Relaxed structures: HfZrO4

The amount of N in HfZrO4 was varied, by putting it in place of one O atom (site 2 of 4) in cells of 24 and 12 atoms. In each cell the atoms and the lattice relaxed.

N substituting for O (site 2 of 4) in HfZrO4 (Pc), 6.25% N, spin-polarized, relaxed in r2SCAN (VASP):
24
Lattice="-4.269 0.006 -5.2504 5.1336 5.2234 0.0121 5.1245 -5.2144 0.0317" pbc="T T T"
O -1.462 1.336 -5.102
O 3.694 1.354 -5.09
O 0.355 -0.859 -4.421
O 5.483 -0.851 -4.394
Zr -3.077 0.198 -4.17
Zr 2.088 0.234 -4.122
Hf 4.3 -2.385 -3.686
Hf 4.324 2.848 -3.696
O 0.933 -3.446 -3.455
O 0.953 1.81 -3.477
O 2.757 -1.217 -2.707
O 2.758 3.986 -2.727
O 3.256 1.293 -2.473
N 3.335 -3.902 -2.415
O 5.032 -1.746 -1.776
O 5.043 3.472 -1.807
Zr 1.65 -2.827 -1.495
Zr 1.647 2.388 -1.515
Hf 3.878 -0.21 -1.069
Hf 9.009 -0.249 -1.047
O 0.504 0.82 -0.852
O 5.617 0.843 -0.82
O 2.336 -1.352 -0.093
O 7.454 -1.358 -0.074

N substituting for O (site 2 of 4) in HfZrO4 (Pc), 6.25% N, spin-polarized, relaxed in PBEsol (VASP):
24
Lattice="-4.2368 0.009 -5.2003 5.1021 5.2153 0.0031 5.1027 -5.2158 0.0206" pbc="T T T"
O -1.435 1.339 -5.078
O 3.694 1.351 -5.072
O 0.353 -0.832 -4.365
O 5.454 -0.826 -4.339
Zr -3.03 0.214 -4.11
Zr 2.09 0.237 -4.098
Hf 4.28 -2.384 -3.659
Hf 4.299 2.848 -3.673
O 0.945 -3.421 -3.454
O 0.96 1.823 -3.467
O 2.739 -1.215 -2.681
O 2.73 3.965 -2.698
O 3.249 1.284 -2.476
N 3.31 -3.914 -2.428
O 5.01 3.447 -1.782
O 4.997 -1.779 -1.743
Zr 1.662 -2.834 -1.496
Zr 1.648 2.378 -1.507
Hf 8.962 -0.254 -1.056
Hf 3.852 -0.217 -1.068
O 0.518 0.801 -0.86
O 5.603 0.815 -0.848
O 2.319 -1.358 -0.084
O 7.407 -1.366 -0.077

N substituting for O (site 2 of 4) in HfZrO4 (Pc), 12.5% N, spin-polarized, relaxed in r2SCAN (VASP):
12
Lattice="-5.1373 -0.0155 -0.0331 0.0158 5.2252 -0.0158 0.85 0.0184 -5.2692" pbc="T T T"
O -1.473 1.332 -5.122
O 0.373 4.346 -4.498
Zr -3.101 0.195 -4.221
Hf -0.823 2.837 -3.757
O -4.173 1.776 -3.524
O -2.37 4.037 -2.788
N -1.789 1.348 -2.441
O -0.088 3.483 -1.871
Zr -3.497 2.376 -1.539
Hf -1.247 4.973 -1.121
O -4.652 0.822 -0.88
O -2.789 3.844 -0.147

N substituting for O (site 2 of 4) in HfZrO4 (Pc), 12.5% N, spin-polarized, relaxed in PBEsol (VASP):
12
Lattice="-5.1099 -0.0011 -0.0158 0.0011 5.2267 -0.0154 0.8627 0.0158 -5.1976" pbc="T T T"
O -1.429 1.348 -5.089
O 0.354 4.406 -4.379
Zr -3.038 0.226 -4.126
Hf -0.821 2.849 -3.696
O -4.149 1.821 -3.498
O -2.377 4.011 -2.718
N -1.804 1.317 -2.46
O -0.109 3.444 -1.794
Zr -3.457 2.382 -1.523
Hf -1.252 4.986 -1.097
O -4.601 0.804 -0.881
O -2.793 3.855 -0.113
